Relaxed structures: ZnO

In ZnO, every Zn atom was replaced by Mg, Ni or Cd. Each began in the structure of ZnO, and the atoms and the lattice relaxed within its symmetry.

NiO (F-43m), spin-polarized, unstable to distortion according to a learned potential, relaxed in PBEsol (VASP):
{"group": "F-43m", "cell": {"a": 4.4}, "sites": [["Ni", "4a", 0, 0, 0], ["O", "4d", 0.25, 0.25, 0.75]]}
